Relaxed structures: Tl5Te2Br

One point defect at a time was put into Tl5Te2Br: Br vacancy; Tl vacancy (6-fold site); Tl vacancy (12-fold site). The perfect cell has 32 atoms. Its lattice was held, and the atoms relaxed.

Tl5Te2Br (I4/mcm), relaxed in r2SCAN+rVV10:
{"group": "I4/mcm", "cell": {"a": 9.013, "c": 12.925}, "sites": [["Br", "4a", 0, 0, 0.25], ["Te", "8h", 0.1564, 0.3436, 0.5], ["Tl", "4c", 0, 0, 0], ["Tl", "16l", 0.1473, 0.3527, 0.1542]]}

A neutral Br vacancy in Tl5Te2Br (I4/mcm), 32-atom cell, spin-polarized, relaxed in r2SCAN:
{"group": "P422", "cell": {"a": 9.126, "c": 13.159}, "sites": [["Br", "1a", 0, 0, 0], ["Br", "1c", 0.5, 0.5, 0], ["Br", "1d", 0.5, 0.5, 0.5], ["Te", "8p", 0.1562, 0.3422, 0.2508], ["Tl", "2g", 0, 0, 0.2715], ["Tl", "2h", 0.5, 0.5, 0.2473], ["Tl", "8p", 0.1447, 0.3486, 0.9017], ["Tl", "8p", 0.1489, 0.3566, 0.5977]]}

A neutral Br vacancy in Tl5Te2Br (I4/mcm), 32-atom cell, spin-polarized, relaxed in PBEsol:
{"group": "P422", "cell": {"a": 8.902, "c": 12.81}, "sites": [["Br", "1a", 0, 0, 0], ["Br", "1c", 0.5, 0.5, 0], ["Br", "1d", 0.5, 0.5, 0.5], ["Te", "8p", 0.1545, 0.3445, 0.2504], ["Tl", "2g", 0, 0, 0.2702], ["Tl", "2h", 0.5, 0.5, 0.2482], ["Tl", "8p", 0.1455, 0.3497, 0.9048], ["Tl", "8p", 0.1481, 0.3554, 0.5948]]}

A neutral Br vacancy in Tl5Te2Br (I4/mcm), 32-atom cell, spin-polarized, relaxed in r2SCAN+rVV10:
{"group": "P422", "cell": {"a": 9.013, "c": 12.925}, "sites": [["Br", "1a", 0, 0, 0], ["Br", "1c", 0.5, 0.5, 0], ["Br", "1d", 0.5, 0.5, 0.5], ["Te", "8p", 0.1553, 0.3423, 0.2509], ["Tl", "2g", 0, 0, 0.2837], ["Tl", "2h", 0.5, 0.5, 0.2474], ["Tl", "8p", 0.1444, 0.3477, 0.9043], ["Tl", "8p", 0.1486, 0.3559, 0.5947]]}
